Magnetic moments of KPtFeF5 (Imma)

The starting structure is that of CsPdNiF5 (Imma), with Ni replaced by Fe, Pd replaced by Pt, and Cs replaced by K.

Method
VASP relaxed the atoms and the lattice in PBE+U, with PBE PAW potentials (F, K_sv, Fe_pv, Pt), a 520 eV cutoff, Gaussian smearing of 0.05 eV, U = 5.3 eV on Fe d and 5×5×5 k-points along the computed cell's own vectors. r2SCAN was run once at that geometry, with no U, from the same starting spins. The spins are collinear and spin–orbit coupling is left out, so no moment has an orbital part. An atom's moment is the part within a sphere round it, so the atoms' moments needn't add up to the cell's. In a test, such moments on V to Ni lay typically 0.2 to 0.4 μB from measured ordered moments. In a test, a search of spin orders like the one below ended with antiparallel spins for three in four known antiferromagnets, and with parallel ones for seven in eight ferromagnets.

Computing times, on virtual CPUs of a shared Intel Xeon server
Method | k-points | Work | Runs | Total CPU time
PBE+U (VASP) | 5×5×5 | 1 cell of 16 atoms, relaxed | 5 | 6.5 h
r2SCAN (VASP) | 5×5×5 | 1 cell of 16 atoms, fixed geometry | 1 | 3.1 h
A total includes any relaxation, mostly from another method's geometry, and further runs for band edges, spin states, other properties or references, whose cells and meshes can differ.

The PBE+U formation energy is against the pure elements, each relaxed by the same method but with no U on Fe. It includes the fitted corrections of Wang et al. (2021) that the Materials Project uses: −0.462 eV for each F and −2.256 eV for each Fe. In a test on known compounds, such values lay typically 0.05 eV per atom from measured enthalpies, and over 0.18 in one case of ten. It doesn't show whether the crystal is stable against other compounds.

Results
Net spin moment of the 16-atom cell: PBE+U gives 0.00 μB, r2SCAN gives 0.00 μB
Formation energy: PBE+U gives −2.267 eV/atom
Volume: PBE+U gives 16.22 Å³ per atom

In PBE+U the state given has antiparallel spins that cancel, and a gap at the computed k-points. Its spins started with sizes of 5 μB on Fe. The crystal was first relaxed from a start with parallel spins, and one other pattern of signs was then tried at that geometry. That lay 7 meV per atom of Fe below the first state, so it was relaxed in its turn and is the one given. The first had parallel spins, with a net moment of 8.00 μB for this cell. So small a difference leaves the true order open. The relaxation kept the symmetry of the atoms and their starting spins. Any distortions of under 0.02 Å were then averaged out.

Structure
The crystal is orthorhombic (Imma). Its 16-atom cell in JSON:
{"lattice_angstrom": [[-3.2158, 3.7192, 5.4236], [3.2158, -3.7192, 5.4236], [3.2158, 3.7192, -5.4236]], "species": ["F", "F", "F", "F", "F", "F", "F", "F", "F", "F", "K", "K", "Fe", "Fe", "Pt", "Pt"], "fractional": [[0.943, 0.6246, 0.8023], [0.057, 0.8593, 0.6816], [0.6777, 0.3754, 0.8184], [0.3223, 0.1407, 0.6977], [0.057, 0.3754, 0.1977], [0.943, 0.1407, 0.3184], [0.3222, 0.0722, 0.25], [0.6778, 0.9278, 0.75], [0.6777, 0.8593, 0.3023], [0.3223, 0.6246, 0.1816], [0.3325, 0.5825, 0.75], [0.6675, 0.4175, 0.25], [0.5, 0.0, 0.5], [0.0, 0.0, 0.0], [0.0, 0.0, 0.5], [0.0, 0.5, 0.0]]}

Spin moments in μB, in the same order of atoms:
PBE+U: −0.02 −0.02 0.02 0.02 −0.02 −0.02 0.00 0.00 0.02 0.02 0.00 0.00 3.78 −3.78 0.00 0.00
r2SCAN: −0.03 −0.03 0.03 0.03 −0.03 −0.03 0.00 0.00 0.03 0.03 0.00 0.00 3.71 −3.71 0.00 0.00